Computed properties of Ga2Sb4N3As3 (Pmm2)

Ga2Sb4N3As3 was derived from Ga2Al4P3As3 (Pmm2; itself made from AlAs by substitution) by replacing P by N, then replacing Al by Sb.

Method
The geometry is from r2SCAN (our DFT code, 500 eV cutoff) under symmetry constraints. Values from the hybrid HSE06 (our DFT code) and PBEsol (our DFT code) follow a separate relaxation.

Computing times, on virtual CPUs of a shared AMD EPYC server
Method | k-points | One run
r2SCAN (our DFT code) | 8×8×2 | 1.9 min on 1 CPU
PBEsol (our DFT code) | 8×8×2 | 86 s on 1 CPU
revTPSS (VASP) | 8×8×2 | not given
HSE06 (our DFT code) | 8×8×2 | 3.2 min on 8 CPUs
One run is the wall time to compute the 12-atom cell from scratch, at fixed geometry with those k-points, plus any analysis of its bands, orbitals and charges, which differs between methods.

The cell's proportions changed by 47% as it relaxed. A machine-learned potential finds that this structure, once disturbed, distorts and gains at least 85 meV per atom. HSE06 tends to make a metal's bands too wide and its moments too large, so a GGA is often nearer to measurement. The density of states is a broadened average over interpolated bands, and can be 20% or more from the value at the Fermi level itself.

Structure
data_Ga2Sb4N3As3
_symmetry_space_group_name_H-M 'Pmm2'
_symmetry_Int_Tables_number 25
_cell_length_a 3.632
_cell_length_b 4.855
_cell_length_c 13.793
_cell_angle_alpha 90
_cell_angle_beta 90
_cell_angle_gamma 90
loop_
_atom_site_label
_atom_site_fract_x
_atom_site_fract_y
_atom_site_fract_z
Sb1 0 0 0.9546
Sb2 0 0 0.6279
Sb3 0.5 0.5 0.4893
Sb4 0 0 0.3493
N1 0 0.5 0.9172
N2 0 0.5 0.5797
N3 0.5 0 0.4381
Ga1 0.5 0.5 0.8534
Ga2 0.5 0.5 0.1553
As1 0.5 0 0.7675
As2 0 0.5 0.2748
As3 0.5 0 0.0931

Properties
Property | r2SCAN | HSE06 | PBEsol
Formation energy (eV/atom) | 0.425 | 0.499 | 0.374
Volume per atom (Å³) | 20.27 | 19.95 | 19.55
Density of states within 0.4 eV of E_F (states/eV per atom) | 0.24 | 0.18 | 0.25
Highest phonon at Γ (cm⁻¹) | 465 | 501 | 457

It has no band gap in r2SCAN. It has none in HSE06 either.

Stability
At 0 K, r2SCAN finds it unstable, with imaginary vibration at the zone centre (down to 327i cm⁻¹). In r2SCAN it is unstable against its elements.